Li3AgB4C4 (P2/m)

The starting structure is that of LiBC (P6_3/mmc), with 1/4 of the Li replaced by Ag in one ordered arrangement.

The geometry is from PBE (GPAW, 550 eV cutoff) under symmetry constraints. Single-point runs followed with r2SCAN (VASP). Values from the machine-learned potential PET-MAD-S 1.6 follow a separate relaxation.

Computing times, on virtual CPUs of a shared server
Method | k-points | One run
PBE (GPAW) | 6×11×4 | 5.3 min on 2 CPUs
r2SCAN (VASP) | 6×11×4 | not given
PET-MAD-S 1.6 | n/a | under 1 s on 1 CPU
One run is the wall time to compute the 12-atom cell from scratch, at fixed geometry with those k-points, plus any analysis of its bands, orbitals and charges, which differs between methods.

A machine-learned potential finds that this structure, once disturbed, distorts and gains at least 16 meV per atom. The formation energy's elemental references include diamond-cubic C. In PBE, the conduction edge lies off the points of symmetry and was only roughly located, which at times puts the electron mass 10% or more off.

Monoclinic, P2/m (No. 10), with a = 4.801 Å, b = 2.770 Å, c = 7.590 Å, β = 91.9°
Li 1a (0, 0, 0), 1c (0, 0, 1/2), 1h (1/2, 1/2, 1/2)
B 2m (0.321, 0, 0.267), 2n (0.177, 1/2, 0.733)
C 2m (0.657, 0, 0.276), 2n (0.154, 1/2, 0.267)
Ag 1e (1/2, 1/2, 0)

At 0 K, PET-MAD-S 1.6 finds it unstable, with imaginary vibration at the zone centre (down to 42i cm⁻¹).

Band gap (eV): PBE gives 0.51, r2SCAN gives 0.72
Formation energy (eV/atom): PBE gives −0.193, PET-MAD-S 1.6 gives −0.263
Volume per atom (Å³): PBE gives 8.41, PET-MAD-S 1.6 gives 8.35
Bulk modulus (GPa): PET-MAD-S 1.6 gives 149
Harmonic-mean electron mass (m_e): PBE gives 0.271
Harmonic-mean hole mass (m_e): PBE gives 0.34

In PBE the gap is indirect; the valence edge is mainly C p and Ag d.